Relaxed structures: Mg3Zn5S8

In Mg3Zn5S8, one S atom in 24 (site 5 of 8) was replaced by N, P or As. All runs used one cell of 48 atoms, in which the atoms and the lattice relaxed.

N substituting for S (site 5 of 8) in Mg3Zn5S8 (P3m1), 1 in 24, spin-polarized, relaxed in r2SCAN:
{"group": "P31m", "cell": {"a": 6.66, "c": 25.271}, "sites": [["Mg", "1a", 0, 0, 0.7626], ["Mg", "2b", "1/3", "2/3", 0.749], ["Mg", "3c", 0, 0.287, 0.8706], ["Mg", "3c", 0, 0.3329, 0.2506], ["N", "1a", 0, 0, 0.8429], ["S", "1a", 0, 0, 0.2148], ["S", "1a", 0, 0, 0.471], ["S", "2b", "1/3", "2/3", 0.2152], ["S", "2b", "1/3", "2/3", 0.4707], ["S", "2b", "1/3", "2/3", 0.8446], ["S", "3c", 0, 0.3242, 0.7158], ["S", "3c", 0, 0.331, 0.9697], ["S", "3c", 0, 0.3331, 0.3479], ["S", "3c", 0, 0.6646, 0.5932], ["S", "3c", 0, 0.6659, 0.0925], ["Zn", "1a", 0, 0, 0.1222], ["Zn", "1a", 0, 0, 0.3788], ["Zn", "2b", "1/3", "2/3", 0.1227], ["Zn", "2b", "1/3", "2/3", 0.3785], ["Zn", "3c", 0, 0.3299, 0.6247], ["Zn", "3c", 0, 0.6657, 0.9996], ["Zn", "3c", 0, 0.6662, 0.5013]]}

N substituting for S (site 5 of 8) in Mg3Zn5S8 (P3m1), 1 in 24, spin-polarized, relaxed in PBEsol:
{"group": "P31m", "cell": {"a": 6.626, "c": 25.166}, "sites": [["Mg", "1a", 0, 0, 0.7631], ["Mg", "2b", "1/3", "2/3", 0.749], ["Mg", "3c", 0, 0.2864, 0.8706], ["Mg", "3c", 0, 0.3329, 0.2509], ["N", "1a", 0, 0, 0.8432], ["S", "1a", 0, 0, 0.2143], ["S", "1a", 0, 0, 0.4712], ["S", "2b", "1/3", "2/3", 0.2147], ["S", "2b", "1/3", "2/3", 0.4708], ["S", "2b", "1/3", "2/3", 0.8449], ["S", "3c", 0, 0.3232, 0.7151], ["S", "3c", 0, 0.3315, 0.9701], ["S", "3c", 0, 0.3331, 0.3485], ["S", "3c", 0, 0.6646, 0.5929], ["S", "3c", 0, 0.666, 0.0925], ["Zn", "1a", 0, 0, 0.1219], ["Zn", "1a", 0, 0, 0.3791], ["Zn", "2b", "1/3", "2/3", 0.1225], ["Zn", "2b", "1/3", "2/3", 0.3787], ["Zn", "3c", 0, 0.3301, 0.6242], ["Zn", "3c", 0, 0.666, 0.9998], ["Zn", "3c", 0, 0.6661, 0.5012]]}

P substituting for S (site 5 of 8) in Mg3Zn5S8 (P3m1), 1 in 24, spin-polarized, relaxed in r2SCAN:
{"group": "P31m", "cell": {"a": 6.709, "c": 25.601}, "sites": [["Mg", "1a", 0, 0, 0.7406], ["Mg", "2b", "1/3", "2/3", 0.7459], ["Mg", "3c", 0, 0.3335, 0.2521], ["Mg", "3c", 0, 0.3355, 0.8806], ["P", "1a", 0, 0, 0.838], ["S", "1a", 0, 0, 0.2176], ["S", "1a", 0, 0, 0.4686], ["S", "2b", "1/3", "2/3", 0.2174], ["S", "2b", "1/3", "2/3", 0.4688], ["S", "2b", "1/3", "2/3", 0.8429], ["S", "3c", 0, 0.3335, 0.3479], ["S", "3c", 0, 0.3344, 0.9763], ["S", "3c", 0, 0.3382, 0.7094], ["S", "3c", 0, 0.6669, 0.0971], ["S", "3c", 0, 0.6681, 0.589], ["Zn", "1a", 0, 0, 0.1265], ["Zn", "1a", 0, 0, 0.3776], ["Zn", "2b", "1/3", "2/3", 0.1263], ["Zn", "2b", "1/3", "2/3", 0.3778], ["Zn", "3c", 0, 0.3357, 0.6184], ["Zn", "3c", 0, 0.667, 0.4979], ["Zn", "3c", 0, 0.6674, 0.0061]]}

P substituting for S (site 5 of 8) in Mg3Zn5S8 (P3m1), 1 in 24, spin-polarized, relaxed in PBEsol:
{"group": "P31m", "cell": {"a": 6.67, "c": 25.528}, "sites": [["Mg", "1a", 0, 0, 0.7399], ["Mg", "2b", "1/3", "2/3", 0.7459], ["Mg", "3c", 0, 0.3335, 0.2525], ["Mg", "3c", 0, 0.3338, 0.8812], ["P", "1a", 0, 0, 0.8373], ["S", "1a", 0, 0, 0.2172], ["S", "1a", 0, 0, 0.4685], ["S", "2b", "1/3", "2/3", 0.2171], ["S", "2b", "1/3", "2/3", 0.4688], ["S", "2b", "1/3", "2/3", 0.8428], ["S", "3c", 0, 0.3335, 0.3484], ["S", "3c", 0, 0.3343, 0.977], ["S", "3c", 0, 0.3389, 0.7084], ["S", "3c", 0, 0.6669, 0.0973], ["S", "3c", 0, 0.6683, 0.5885], ["Zn", "1a", 0, 0, 0.1265], ["Zn", "1a", 0, 0, 0.3778], ["Zn", "2b", "1/3", "2/3", 0.1263], ["Zn", "2b", "1/3", "2/3", 0.3781], ["Zn", "3c", 0, 0.3358, 0.6177], ["Zn", "3c", 0, 0.667, 0.4977], ["Zn", "3c", 0, 0.6674, 0.0066]]}

As substituting for S (site 5 of 8) in Mg3Zn5S8 (P3m1), 1 in 24, spin-polarized, relaxed in r2SCAN:
{"group": "P31m", "cell": {"a": 6.715, "c": 25.649}, "sites": [["As", "1a", 0, 0, 0.8372], ["Mg", "1a", 0, 0, 0.7376], ["Mg", "2b", "1/3", "2/3", 0.7458], ["Mg", "3c", 0, 0.3336, 0.2522], ["Mg", "3c", 0, 0.3417, 0.8817], ["S", "1a", 0, 0, 0.2179], ["S", "1a", 0, 0, 0.4682], ["S", "2b", "1/3", "2/3", 0.2177], ["S", "2b", "1/3", "2/3", 0.4685], ["S", "2b", "1/3", "2/3", 0.8429], ["S", "3c", 0, 0.3335, 0.3479], ["S", "3c", 0, 0.335, 0.9772], ["S", "3c", 0, 0.3401, 0.7086], ["S", "3c", 0, 0.6671, 0.0977], ["S", "3c", 0, 0.6687, 0.5884], ["Zn", "1a", 0, 0, 0.1271], ["Zn", "1a", 0, 0, 0.3774], ["Zn", "2b", "1/3", "2/3", 0.1268], ["Zn", "2b", "1/3", "2/3", 0.3777], ["Zn", "3c", 0, 0.3367, 0.6177], ["Zn", "3c", 0, 0.6671, 0.4975], ["Zn", "3c", 0, 0.6676, 0.0069]]}

As substituting for S (site 5 of 8) in Mg3Zn5S8 (P3m1), 1 in 24, spin-polarized, relaxed in PBEsol:
{"group": "P31m", "cell": {"a": 6.675, "c": 25.582}, "sites": [["As", "1a", 0, 0, 0.8361], ["Mg", "1a", 0, 0, 0.7363], ["Mg", "2b", "1/3", "2/3", 0.7459], ["Mg", "3c", 0, 0.3336, 0.2527], ["Mg", "3c", 0, 0.3399, 0.8824], ["S", "1a", 0, 0, 0.2176], ["S", "1a", 0, 0, 0.4681], ["S", "2b", "1/3", "2/3", 0.2174], ["S", "2b", "1/3", "2/3", 0.4685], ["S", "2b", "1/3", "2/3", 0.8429], ["S", "3c", 0, 0.3336, 0.3484], ["S", "3c", 0, 0.3348, 0.978], ["S", "3c", 0, 0.3414, 0.7075], ["S", "3c", 0, 0.6671, 0.0979], ["S", "3c", 0, 0.669, 0.5879], ["Zn", "1a", 0, 0, 0.1271], ["Zn", "1a", 0, 0, 0.3776], ["Zn", "2b", "1/3", "2/3", 0.1268], ["Zn", "2b", "1/3", "2/3", 0.378], ["Zn", "3c", 0, 0.337, 0.617], ["Zn", "3c", 0, 0.6672, 0.4973], ["Zn", "3c", 0, 0.6676, 0.0074]]}
